Relaxed structures: SrMoO4

In SrMoO4, every O atom was replaced by S or Se. Each began in the structure of SrMoO4, and the atoms and the lattice relaxed within its symmetry.

SrMoO4 (I41/a), relaxed in LDA+U:
{"group": "I4_1/a", "origin": 2, "cell": {"a": 5.321, "c": 11.621}, "sites": [["Mo", "4b", 0, 0.25, 0.625], ["O", "16f", 0.1466, 0.4853, 0.709], ["Sr", "4a", 0, 0.25, 0.125]]}

SrMoS4 (I41/a), relaxed in LDA+U:
{"group": "I4_1/a", "origin": 2, "cell": {"a": 6.15, "c": 15.266}, "sites": [["Mo", "4b", 0, 0.25, 0.625], ["S", "16f", 0.1226, 0.0151, 0.2943], ["Sr", "4a", 0, 0.25, 0.125]]}

SrMoS4 (I41/a), relaxed in r2SCAN+D3(BJ)-ATM:
{"group": "I4_1/a", "origin": 2, "cell": {"a": 6.319, "c": 15.481}, "sites": [["Mo", "4b", 0, 0.25, 0.625], ["S", "16f", 0.1253, 0.0082, 0.2958], ["Sr", "4a", 0, 0.25, 0.125]]}

SrMoSe4 (I41/a), relaxed in LDA+U:
{"group": "I4_1/a", "origin": 2, "cell": {"a": 6.389, "c": 16.098}, "sites": [["Mo", "4a", 0, 0.25, 0.125], ["Se", "16f", 0.1226, 0.0199, 0.7935], ["Sr", "4b", 0, 0.25, 0.625]]}

SrMoSe4 (I41/a), relaxed in r2SCAN+D3(BJ)-ATM:
{"group": "I4_1/a", "origin": 2, "cell": {"a": 6.576, "c": 16.304}, "sites": [["Mo", "4b", 0, 0.25, 0.625], ["Se", "16f", 0.1265, 0.0125, 0.2952], ["Sr", "4a", 0, 0.25, 0.125]]}
